Relaxed structures: Cd3HgTe4

In Cd3HgTe4, a fraction x of the Te atoms was replaced by S. Every composition used one cell of 8 atoms with 4 of these sites, and the atoms and the lattice relaxed.

Cd3HgTeS3 (Cm), relaxed in PBEsol (VASP):
{"group": "Cm", "cell": {"a": 15.683, "b": 4.26, "c": 7.319, "beta": 117.53}, "sites": [["Cd", "2a", 0.2482, 0, 0.5914], ["Cd", "2a", 0.2656, 0.5, 0.0948], ["Cd", "2a", 0.4817, 0.5, 0.6308], ["Hg", "2a", 0.0052, 0.5, 0.1836], ["S", "2a", 0.063, 0, 0.4021], ["S", "2a", 0.3016, 0.5, 0.4733], ["S", "2a", 0.3188, 0, 0.9862], ["Te", "2a", 0.0658, 0.5, 0.888]]}
